Relaxed structures: W2MoGe2Si4

Films of W2MoGe2Si4 with (110) faces were cut to different thicknesses. Each has the bulk's composition, and bare surfaces. The in-plane lattice was held at the bulk's, and all atoms relaxed.

The (110) surface of W2MoGe2Si4 (I4mm), 4.6 Å film, relaxed in r2SCAN:
18
Lattice="4.5912 0 0 -2.2956 11.9039 0 0 0 15.2868" pbc="T T F"
Ge 0 1.322 6.073
Si 2.296 10.525 6.327
Si 2.296 5.18 6.391
Si 2.296 2.707 6.479
Ge 0 6.653 6.453
Mo 2.296 7.981 6.537
Si 0 9.284 6.645
W 0 3.969 6.652
W 0 11.899 6.864
W 2.296 11.899 8.423
W 2.296 3.969 8.635
Si 2.296 9.284 8.642
Mo 0 7.981 8.749
Si 0 2.707 8.808
Ge 2.296 6.653 8.834
Si 0 5.18 8.896
Si 0 10.525 8.959
Ge 2.296 1.322 9.214

The (110) surface of W2MoGe2Si4 (I4mm), 4.6 Å film, relaxed in PBEsol:
18
Lattice="4.5732 0 0 -2.2866 11.9113 0 0 0 15.2868" pbc="T T F"
Ge 0 1.354 6.079
Si 2.287 10.506 6.325
Si 2.287 5.201 6.405
Ge 0 6.658 6.436
Si 2.287 2.699 6.496
W 0 3.976 6.649
Mo 2.287 7.977 6.552
Si 0 9.28 6.627
W 0 11.906 6.884
W 2.287 11.906 8.403
W 2.287 3.976 8.638
Mo 0 7.977 8.734
Si 2.287 9.28 8.66
Si 0 2.699 8.791
Si 0 5.201 8.882
Ge 2.287 6.658 8.851
Si 0 10.506 8.961
Ge 2.287 1.354 9.208

The (110) surface of W2MoGe2Si4 (I4mm), 6.9 Å film, relaxed in r2SCAN:
27
Lattice="4.5912 0 0 -2.2956 11.9039 0 0 0 17.5736" pbc="T T F"
Ge 0 1.215 6.279
Si 2.296 2.753 6.437
Si 2.296 5.193 6.433
Ge 0 6.666 6.384
Si 2.296 10.562 6.542
Mo 2.296 7.996 6.588
Si 0 9.28 6.579
W 0 11.854 6.64
W 0 3.963 6.671
Ge 2.296 1.33 8.787
Si 0 2.668 8.787
W 2.296 3.988 8.787
Si 0 5.277 8.787
Ge 2.296 6.65 8.787
Mo 0 7.97 8.787
Si 2.296 9.241 8.787
Si 0 10.582 8.787
W 2.296 11.89 8.787
W 0 3.963 10.903
W 0 11.854 10.934
Mo 2.296 7.996 10.986
Si 0 9.28 10.994
Si 2.296 10.562 11.031
Si 2.296 2.753 11.136
Si 2.296 5.193 11.141
Ge 0 6.666 11.19
Ge 0 1.215 11.295

The (110) surface of W2MoGe2Si4 (I4mm), 6.9 Å film, relaxed in PBEsol:
27
Lattice="4.5732 0 0 -2.2866 11.9113 0 0 0 17.5736" pbc="T T F"
Ge 0 1.234 6.297
Si 2.287 2.745 6.444
Si 2.287 5.207 6.445
Ge 0 6.67 6.387
Si 2.287 10.568 6.539
Mo 2.287 7.996 6.607
Si 0 9.279 6.57
W 0 3.967 6.676
W 0 11.863 6.651
Ge 2.287 1.335 8.787
Si 0 2.663 8.787
W 2.287 3.986 8.787
Si 0 5.286 8.787
Ge 2.287 6.646 8.787
Mo 0 7.973 8.787
Si 2.287 9.248 8.787
Si 0 10.581 8.787
W 2.287 11.895 8.787
W 0 3.967 10.897
W 0 11.863 10.923
Mo 2.287 7.996 10.967
Si 0 9.279 11.004
Si 2.287 10.568 11.035
Si 2.287 2.745 11.13
Si 2.287 5.207 11.128
Ge 0 6.67 11.187
Ge 0 1.234 11.277

The (110) surface of W2MoGe2Si4 (I4mm), 9.1 Å film, relaxed in r2SCAN:
36
Lattice="4.5912 0 0 -2.2956 11.9039 0 0 0 19.8604" pbc="T T F"
Ge 0 1.215 6.28
Si 2.296 2.747 6.45
Si 2.296 5.187 6.446
Ge 0 6.683 6.356
Si 2.296 10.567 6.535
W 0 3.962 6.639
Mo 2.296 8.001 6.588
Si 0 9.275 6.591
W 0 11.845 6.62
Ge 2.296 6.636 8.749
Ge 2.296 1.324 8.758
Si 0 2.675 8.751
W 2.296 3.975 8.821
Si 0 5.268 8.76
Mo 0 7.97 8.798
Si 2.296 9.256 8.778
Si 0 10.575 8.807
W 2.296 11.879 8.789
W 0 3.975 11.039
Ge 0 1.324 11.103
Si 2.296 2.675 11.109
Si 2.296 5.268 11.1
Ge 0 6.636 11.112
Mo 2.296 7.97 11.062
Si 0 9.256 11.082
Si 2.296 10.575 11.053
W 0 11.879 11.072
W 2.296 3.962 13.222
W 2.296 11.845 13.24
Mo 0 8.001 13.272
Si 2.296 9.275 13.27
Si 0 10.567 13.325
Si 0 2.747 13.41
Si 0 5.187 13.415
Ge 2.296 6.683 13.505
Ge 2.296 1.215 13.58

The (110) surface of W2MoGe2Si4 (I4mm), 9.1 Å film, relaxed in PBEsol:
36
Lattice="4.5732 0 0 -2.2866 11.9113 0 0 0 19.8604" pbc="T T F"
Ge 0 1.231 6.292
Ge 0 6.683 6.365
Si 2.287 2.742 6.454
Si 2.287 5.198 6.455
Si 2.287 10.575 6.535
W 0 3.966 6.647
Mo 2.287 8.002 6.606
Si 0 9.275 6.587
W 0 11.855 6.634
Ge 2.287 1.329 8.763
Si 0 2.671 8.753
W 2.287 3.977 8.831
Si 0 5.279 8.763
Ge 2.287 6.636 8.755
Mo 0 7.974 8.805
Si 2.287 9.261 8.783
Si 0 10.576 8.811
W 2.287 11.884 8.795
W 0 3.977 11.03
Si 2.287 10.576 11.049
Ge 0 1.329 11.097
Si 2.287 2.671 11.108
Si 2.287 5.279 11.097
Ge 0 6.636 11.105
Mo 2.287 7.974 11.056
Si 0 9.261 11.077
W 0 11.884 11.065
W 2.287 3.966 13.213
W 2.287 11.855 13.226
Mo 0 8.002 13.254
Si 2.287 9.275 13.273
Si 0 10.575 13.325
Si 0 2.742 13.407
Si 0 5.198 13.405
Ge 2.287 6.683 13.495
Ge 2.287 1.231 13.569
